Relaxed structures: Ta3Ge4Si2

Films of Ta3Ge4Si2 with (001) faces were cut to different thicknesses. Each has the bulk's composition, and bare surfaces. Indices refer to the conventional cell of the ordered crystal (C222). On the hexagonal axes of the simpler crystal in which Si and Ge aren't told apart, (001) is of the type {0001}. The in-plane lattice was held at the bulk's, and all atoms relaxed.

The (001) surface of Ta3Ge4Si2 (C222), 13.4 Å film, relaxed in PBEsol (GPAW):
18
Lattice="4.8858 -0.0002 0 -2.4397 4.2331 0 0 0 24.1068" pbc="T T F"
Ge -0.003 1.457 6.327
Ge 2.449 2.776 6.327
Ta 2.443 0 6.632
Si 3.755 0.695 8.668
Ta 1.223 2.116 8.715
Si -1.309 3.538 8.668
Ge 1.215 0.665 10.913
Ta -1.22 2.117 10.907
Ge 1.231 3.568 10.913
Ta 2.443 0 13.2
Ge -0.03 1.385 13.194
Ge 2.476 2.848 13.194
Si 3.719 0.633 15.439
Ta 1.223 2.116 15.391
Si -1.272 3.6 15.439
Ta -1.22 2.117 17.475
Ge 1.264 0.724 17.78
Ge 1.182 3.508 17.78
